Crystal record: Cs5RbAu2Ge8 (Pm)

This crystal was derived from Rb3AuGe4 (Pmmn) by replacing 83.3% of the Rb by Cs in an ordered pattern.

Method
PBEsol: plane-wave DFT (Quantum ESPRESSO), gave the structure
HSE06@PBE: hybrid DFT (GPAW), at the PBEsol geometry
MACE-MPA-0: machine-learned potential, relaxed for itself

Computing times, on virtual CPUs of a shared server
Method | k-points | One run
PBEsol (Quantum ESPRESSO) | 4×2×4 | 2.5 min on 12 CPUs
r2SCAN (VASP) | 4×2×4 | not given
HSE06@PBE (GPAW) | 2×1×2 | not given
MACE-MPA-0 | n/a | under 1 s on 1 CPU
One run is the wall time to compute the 16-atom cell from scratch, at fixed geometry with those k-points, plus any analysis of its bands, orbitals and charges, which differs between methods.

The HSE06@PBE k-mesh misses a band edge, which was reached by a step of 0.22 eV along the PBEsol bands.

Properties
Method | Band gap (eV) | Formation energy (eV/atom) | Volume per atom (Å³) | Bulk modulus (GPa)
PBEsol | 0.88 | −0.289 | 34.55 | n/a
HSE06@PBE | 1.30 | n/a | n/a | n/a
MACE-MPA-0 | n/a | −0.278 | 37.28 | 16

In PBEsol the gap is indirect.

Stability
At 0 K, MACE-MPA-0 finds no imaginary vibration in a supercell of 64 atoms.

Structure
data_Cs5RbAu2Ge8
_symmetry_space_group_name_H-M 'Pm'
_symmetry_Int_Tables_number 6
_cell_length_a 6.105
_cell_length_b 7.086
_cell_length_c 12.776
_cell_angle_alpha 90
_cell_angle_beta 90.55
_cell_angle_gamma 90
loop_
_atom_site_label
_atom_site_fract_x
_atom_site_fract_y
_atom_site_fract_z
Ge1 0.6682 0.5 0.104
Ge2 0.6625 0.5 0.8894
Ge3 0.9376 0.3072 0.9964
Ge4 0.0631 0.1924 0.5033
Ge5 0.3336 0 0.3972
Ge6 0.3361 0 0.6119
Cs1 0.566 0.5 0.5072
Cs2 0.435 0 0.9891
Rb1 0.8466 0 0.7635
Cs3 0.8389 0 0.2346
Cs4 0.1518 0.5 0.7337
Cs5 0.1596 0.5 0.2662
Au1 0.3027 0.5 0.9989
Au2 0.6976 0 0.5049